V4Mn2Ir5Ru (I4/mmm)

V4Mn2Ir5Ru was modelled from V2MnRu3 (P4/mmm) by replacing 83.3% of the Ru by Ir in an ordered pattern.

Method
PBEsol: plane-wave DFT (our DFT code), gave the structure
HSE06: hybrid DFT (our DFT code), relaxed for itself
PET-OMat-S: machine-learned potential, relaxed for itself

Computing times, on virtual CPUs of a shared AMD EPYC server
Method | k-points | One run
PBEsol (our DFT code) | 7×7×7 | 96 s on 1 CPU
MGGAC (VASP) | 7×7×7 | not given
HISS (our DFT code) | 7×7×7 | 2.4 min on 16 CPUs
HSE06 (our DFT code) | 7×7×7 | 1.7 min on 16 CPUs
PET-OMat-S | n/a | under 1 s on 1 CPU
PBEsol+DMFT (w2dynamics) | 8×8×8 | not given
One run is the wall time to compute the 12-atom cell from scratch, at fixed geometry with those k-points, plus any analysis of its bands, orbitals and charges, which differs between methods. DMFT's k-points and times are for primitive cells, which can have fewer atoms, and one run covers its bands and all the iterations of its loop.

A machine-learned potential finds that this structure, once disturbed, distorts and gains at least 97 meV per atom. The formation energy's elemental references include antiferromagnetic fcc Mn. HSE06 tends to make a metal's bands too wide and its moments too large, so a GGA is often nearer to measurement. The density of states is a broadened average over interpolated bands, and can be 20% or more from the value at the Fermi level itself. Bulk V4Mn2Ir5Ru was computed with parallel spins. At its relaxed geometry under PBEsol, the lower of two antiparallel starts ends within 15 meV per magnetic atom, so the true order is left open.

Structure
Tetragonal, I4/mmm (No. 139), with a = 4.368 Å, c = 17.003 Å
V 8g (0, 1/2, 0.0853)
Mn 4d (0, 1/2, 1/4)
Ir 2b (0, 0, 1/2), 4e (0, 0, 0.3364), 4e (0, 0, 0.1648)
Ru 2a (0, 0, 0)

Properties
Method | Formation energy (eV/atom) | Spin moment per atom (μB) | Volume per atom (Å³) | Density of states within 0.4 eV of E_F (states/eV per atom)
PBEsol | −0.210 | 0.58 | 13.51 | 1.25
HSE06 | n/a | 1.25 | n/a | 0.46
PET-OMat-S | −0.265 | n/a | 14.09 | n/a

It has no band gap in PBEsol, and the states at the Fermi level are mainly V d and Ir d. It has none in HISS or HSE06 either. r2SCAN in our DFT code has no result, as it relaxes the crystal to another structure. Dynamical mean-field theory (PBEsol+DMFT in w2dynamics; U = 6 eV and J = 0.76 eV on Mn d; U = 4.7 eV and J = 0.62 eV on Ru d; U = 4.9 eV and J = 0.64 eV on V d) describes the paramagnet at 600 K. Such results depend on U and J. The paramagnet is a metal whose carriers scatter off the localised d electrons of Mn, so no mass enhancement is given. It has unscreened d moments of up to 3.5 μB.

Stability
At 0 K, PBEsol finds it unstable, with imaginary vibration at the zone centre (down to 148i cm⁻¹).